Relaxed structures: Ag2Cu3NiSn2

A uniaxial stress strained Ag2Cu3NiSn2 along [010]. Positive strain is tensile. Indices refer to the conventional cell of the ordered crystal (Pm). The atoms and the rest of the lattice relaxed, so that the only stress is the imposed one.

Ag2Cu3NiSn2 (Pm), relaxed in PBE (VASP):
{"group": "Pm", "cell": {"a": 5.675, "b": 4.441, "c": 5.784, "beta": 118.4}, "sites": [["Ag", "1a", 0.3217, 0, 0.1496], ["Ag", "1a", 0.8376, 0, 0.1542], ["Cu", "1a", 0.8503, 0, 0.6905], ["Cu", "1b", 0.1449, 0.5, 0.8395], ["Cu", "1b", 0.1654, 0.5, 0.3276], ["Ni", "1b", 0.6566, 0.5, 0.8125], ["Sn", "1a", 0.3427, 0, 0.6648], ["Sn", "1b", 0.6808, 0.5, 0.3612]]}

Ag2Cu3NiSn2 (Pm), -1.5% uniaxial strain along [010], relaxed in PBE (VASP):
{"group": "Pm", "cell": {"a": 5.684, "b": 4.374, "c": 5.834, "beta": 117.92}, "sites": [["Ag", "1a", 0.3215, 0, 0.148], ["Ag", "1a", 0.8366, 0, 0.1514], ["Cu", "1a", 0.8524, 0, 0.6941], ["Cu", "1b", 0.1426, 0.5, 0.8383], ["Cu", "1b", 0.1668, 0.5, 0.3298], ["Ni", "1b", 0.6557, 0.5, 0.8098], ["Sn", "1a", 0.3419, 0, 0.664], ["Sn", "1b", 0.6825, 0.5, 0.3648]]}

Ag2Cu3NiSn2 (Pm), -3% uniaxial strain along [010], relaxed in PBE (VASP):
{"group": "Pm", "cell": {"a": 5.69, "b": 4.308, "c": 5.884, "beta": 117.27}, "sites": [["Ag", "1a", 0.3215, 0, 0.1461], ["Ag", "1a", 0.8353, 0, 0.1481], ["Cu", "1a", 0.8548, 0, 0.6979], ["Cu", "1b", 0.1405, 0.5, 0.8371], ["Cu", "1b", 0.1685, 0.5, 0.3325], ["Ni", "1b", 0.6538, 0.5, 0.8066], ["Sn", "1a", 0.3409, 0, 0.663], ["Sn", "1b", 0.6847, 0.5, 0.3688]]}

Ag2Cu3NiSn2 (Pm), -4.5% uniaxial strain along [010], relaxed in PBE (VASP):
{"group": "Pm", "cell": {"a": 5.706, "b": 4.241, "c": 5.941, "beta": 116.86}, "sites": [["Ag", "1a", 0.3213, 0, 0.1447], ["Ag", "1a", 0.834, 0, 0.1449], ["Cu", "1a", 0.8565, 0, 0.7016], ["Cu", "1b", 0.1393, 0.5, 0.8353], ["Cu", "1b", 0.1698, 0.5, 0.3349], ["Ni", "1b", 0.6525, 0.5, 0.8037], ["Sn", "1a", 0.3398, 0, 0.6626], ["Sn", "1b", 0.6868, 0.5, 0.3722]]}

Ag2Cu3NiSn2 (Pm), -4.5% uniaxial strain along [010], other dimensions held, relaxed in PBE (VASP):
{"group": "Pm", "cell": {"a": 5.674, "b": 4.241, "c": 5.784, "beta": 118.39}, "sites": [["Ag", "1a", 0.3205, 0, 0.1486], ["Ag", "1a", 0.8363, 0, 0.1508], ["Cu", "1a", 0.8511, 0, 0.6934], ["Cu", "1b", 0.1449, 0.5, 0.8346], ["Cu", "1b", 0.1661, 0.5, 0.3309], ["Ni", "1b", 0.6587, 0.5, 0.8129], ["Sn", "1a", 0.3407, 0, 0.6645], ["Sn", "1b", 0.6818, 0.5, 0.3643]]}
